Relaxed structures: Sc4S3

Shear strain was applied to Sc4S3 between [010] and [100]. The strain is the decrease of the right angle between them, in hundredths of a radian. Only the atoms relaxed in the strained cells.

Sc4S3 (Cmmm), +1.12% shear strain between [010] and [100], relaxed in r2SCAN (VASP):
{"group": "P2/m", "cell": {"a": 6.226, "b": 3.642, "c": 6.293, "beta": 109.36}, "sites": [["S", "1c", 0, 0, 0.5], ["S", "1d", 0.5, 0, 0], ["S", "1h", 0.5, 0.5, 0.5], ["Sc", "2m", 0.2483, 0, 0.2484], ["Sc", "2n", 0.2505, 0.5, 0.75]]}

Sc4S3 (Cmmm), +1.12% shear strain between [010] and [100], relaxed in PBEsol (VASP):
{"group": "P2/m", "cell": {"a": 6.157, "b": 3.603, "c": 6.222, "beta": 109.5}, "sites": [["S", "1c", 0, 0, 0.5], ["S", "1d", 0.5, 0, 0], ["S", "1h", 0.5, 0.5, 0.5], ["Sc", "2m", 0.2506, 0, 0.2508], ["Sc", "2n", 0.2525, 0.5, 0.7479]]}

Sc4S3 (Cmmm), +2.25% shear strain between [010] and [100], relaxed in r2SCAN (VASP):
{"group": "P2/m", "cell": {"a": 6.193, "b": 3.642, "c": 6.326, "beta": 109.36}, "sites": [["S", "1c", 0, 0, 0.5], ["S", "1d", 0.5, 0, 0], ["S", "1h", 0.5, 0.5, 0.5], ["Sc", "2m", 0.2482, 0, 0.2485], ["Sc", "2n", 0.2508, 0.5, 0.7502]]}

Sc4S3 (Cmmm), +2.25% shear strain between [010] and [100], relaxed in PBEsol (VASP):
{"group": "P2/m", "cell": {"a": 6.124, "b": 3.603, "c": 6.255, "beta": 109.5}, "sites": [["S", "1c", 0, 0, 0.5], ["S", "1d", 0.5, 0, 0], ["S", "1h", 0.5, 0.5, 0.5], ["Sc", "2m", 0.2506, 0, 0.2509], ["Sc", "2n", 0.2527, 0.5, 0.7481]]}

Sc4S3 (Cmmm), +3.38% shear strain between [010] and [100], relaxed in r2SCAN (VASP):
{"group": "P2/m", "cell": {"a": 6.16, "b": 3.642, "c": 6.359, "beta": 109.37}, "sites": [["S", "1c", 0, 0, 0.5], ["S", "1d", 0.5, 0, 0], ["S", "1h", 0.5, 0.5, 0.5], ["Sc", "2m", 0.2482, 0, 0.2486], ["Sc", "2n", 0.251, 0.5, 0.7504]]}

Sc4S3 (Cmmm), +3.38% shear strain between [010] and [100], relaxed in PBEsol (VASP):
{"group": "P2/m", "cell": {"a": 6.091, "b": 3.603, "c": 6.288, "beta": 109.51}, "sites": [["S", "1c", 0, 0, 0.5], ["S", "1d", 0.5, 0, 0], ["S", "1h", 0.5, 0.5, 0.5], ["Sc", "2m", 0.2505, 0, 0.2509], ["Sc", "2n", 0.2529, 0.5, 0.7483]]}
